Relaxed structures: SnSSe

In SnSSe, one Se atom in 8 (site 2 of 2) was replaced by As or Sb. All runs used one cell of 24 atoms, in which the atoms and the lattice relaxed.

SnSSe (C2), relaxed in PBE (VASP):
{"group": "C2", "cell": {"a": 13.092, "b": 7.634, "c": 7.638, "beta": 124.32}, "sites": [["S", "4c", 0.0071, 0.8648, 0.758], ["S", "4c", 0.2418, 0.6281, 0.2266], ["Se", "4c", 0.0021, 0.3733, 0.2524], ["Se", "4c", 0.2468, 0.1285, 0.2538], ["Sn", "2a", 0, 0.6277, 0], ["Sn", "2b", 0, 0.6292, 0.5], ["Sn", "4c", 0.2492, 0.8768, 0.9995]]}

As substituting for Se (site 2 of 2) in SnSSe (C2), 1 in 8, spin-polarized, relaxed in PBE (VASP):
24
Lattice="-0.0655 -7.622 -0.0406 -2.1647 3.7584 -6.3486 13.0484 0.1127 0.0491" pbc="T T T"
Sn 4.294 -2.84 -6.353
Sn 1.067 -0.987 -6.344
Sn 10.86 1.003 -6.292
S 6.515 -2.783 -4.926
S -0.031 0.911 -4.918
As 3.217 -4.75 -4.766
Se -0.087 -2.878 -4.754
S 3.158 -0.981 -4.815
S 9.723 2.829 -4.784
Se 9.759 -0.916 -4.715
Se 6.418 1.059 -4.742
Sn 2.171 -2.815 -3.138
Sn 8.684 1.058 -3.142
Se 10.873 -6.545 -1.625
Se 1.019 -4.785 -1.587
Se 4.42 -2.85 -1.603
Se 7.602 -0.899 -1.615
S 4.267 -6.588 -1.486
S 7.593 -4.783 -1.531
S 1.152 -1.041 -1.532
S 10.849 -2.735 -1.401
Sn 9.726 -4.659 -0.01
Sn 3.275 -0.96 -0.016
Sn 9.784 -0.83 0.018

Sb substituting for Se (site 2 of 2) in SnSSe (C2), 1 in 8, relaxed in PBE (VASP):
24
Lattice="-0.0299 -7.5626 0.01 -2.172 3.781 -6.3098 13.2681 0.0509 -0.0504" pbc="T T T"
Sn 11.065 0.988 -6.325
Sn 1.095 2.886 -6.275
S 6.733 -2.759 -4.907
S -0.024 0.955 -4.882
S 3.229 -0.911 -4.792
Se 9.979 -0.938 -4.763
Se 6.611 1.034 -4.768
S 9.911 2.804 -4.823
Se -0.107 -2.707 -4.738
Sb 3.514 2.576 -4.585
Sn 8.876 1.006 -3.201
Sn 2.118 -2.699 -3.137
Se 11.099 -6.544 -1.656
Se 7.786 -0.963 -1.697
Se 1.05 -4.723 -1.605
Se 4.462 -2.792 -1.649
S 4.372 -6.559 -1.46
S 7.771 -4.803 -1.528
S 11.053 -2.771 -1.47
S 1.154 -0.977 -1.485
Sn 9.973 -0.874 -0.058
Sn 6.649 -6.618 -0.027
Sn 3.305 -4.672 -0.044
Sn 9.94 -4.683 -0.049
